Relaxed structures: LaHfNO2

The crystal structure of LaHfNO2 at 2.5 GPa was changed from Pmma to Imma or I212121. The composition was held, and the atoms and the lattice relaxed at 2.5 GPa within each structure's symmetry.

LaHfNO2 (Imma), at 2.5 GPa, relaxed in r2SCAN (VASP):
{"group": "Imma", "cell": {"a": 5.7, "b": 8.294, "c": 5.757}, "sites": [["Hf", "4b", 0, 0, 0.5], ["La", "4e", 0, 0.25, 0.9989], ["N", "4e", 0, 0.25, 0.4042], ["O", "8g", 0.25, 0.0509, 0.75]]}

LaHfNO2 (Imma), at 2.5 GPa, relaxed in PBEsol (VASP):
{"group": "Imma", "cell": {"a": 5.663, "b": 8.243, "c": 5.74}, "sites": [["Hf", "4b", 0, 0, 0.5], ["La", "4e", 0, 0.25, 0.9968], ["N", "4e", 0, 0.25, 0.4014], ["O", "8g", 0.25, 0.0536, 0.75]]}

LaHfNO2 (I212121), at 2.5 GPa, relaxed in r2SCAN (VASP):
{"group": "I2_12_12_1", "cell": {"a": 5.819, "b": 5.827, "c": 8.034}, "sites": [["Hf", "4a", 0.2353, 0, 0.75], ["La", "4b", 0.25, 0.4816, 0.5], ["N", "4c", 0, 0.25, 0.6889], ["O", "4b", 0.25, 0.1025, 0], ["O", "4c", 0, 0.25, 0.3031]]}

LaHfNO2 (I212121), at 2.5 GPa, relaxed in PBEsol (VASP):
{"group": "I2_12_12_1", "cell": {"a": 5.785, "b": 5.805, "c": 7.988}, "sites": [["Hf", "4a", 0.2358, 0, 0.75], ["La", "4b", 0.25, 0.4807, 0.5], ["N", "4c", 0, 0.25, 0.687], ["O", "4b", 0.25, 0.1056, 0], ["O", "4c", 0, 0.25, 0.3056]]}
